Computed properties of Mg5InGa (P4/mmm)

This crystal was built from Mg5InAl (P4/mmm) by replacing Al by Ga.

How was it computed?
We optimised the atoms and lattice with plane-wave r2SCAN in our DFT code, keeping the symmetry. For comparison we relaxed it with PBEsol (our DFT code) and the machine-learned potential SevenNet-0.

Computing times, on virtual CPUs of a shared AMD EPYC server
Method | k-points | One run
r2SCAN (our DFT code) | 8×8×5 | 45 s on 1 CPU
PBEsol (our DFT code) | 8×8×5 | 22 s on 1 CPU
SCAN+rVV10 (VASP) | 8×8×5 | not given
r2SCAN+D3(BJ) (our DFT code) | 8×8×5 | 27 s on 1 CPU
HSE06 (our DFT code) | 7×7×4 | 38 s on 4 CPUs
SevenNet-0 | n/a | under 1 s on 1 CPU
One run is the wall time to compute the 7-atom cell from scratch, at fixed geometry with those k-points, plus any analysis of its bands, orbitals and charges, which differs between methods.

The resistivity is only the part that phonons cause in a perfect, ordered crystal, by the Boltzmann equation with harmonic phonons and no thermal expansion. In tests, half of 74 compounds measured 1.1 to 2 times r2SCAN's value, or 1.2 to 2.1 times PBEsol's, in part from their defects. A quarter measured more, carbides often several times as much, and a few about a third less than was computed. The mean over directions is the inverse of the mean conductivity, and is near a polycrystal's value.

What does the calculation predict?
Property | Method and value
Formation energy (eV/atom) | r2SCAN gives −0.078, PBEsol gives −0.064, SevenNet-0 gives −0.055
Volume per atom (Å³) | r2SCAN gives 22.45, PBEsol gives 22.33, SevenNet-0 gives 23.03
Resistivity from phonons at 300 K (mean over directions), in μΩ cm | r2SCAN gives 8.59, PBEsol gives 9.09
Bulk modulus (GPa) | PBEsol gives 42, SevenNet-0 gives 38

It has no band gap in r2SCAN. It has none in HSE06 either.

What is known of its stability?
At 0 K, r2SCAN finds no imaginary vibration in a supercell of 126 atoms.

Where are the atoms?
The crystal is tetragonal (P4/mmm). Its primitive cell in POSCAR format:
Mg5InGa
1.0
4.5541 0 0
0 4.5541 0
0 0 7.5771
Mg Ga In
5 1 1
Direct
0 0 0
0 0.5 0.2915
0 0.5 0.7085
0.5 0 0.2915
0.5 0 0.7085
0.5 0.5 0.5
0.5 0.5 0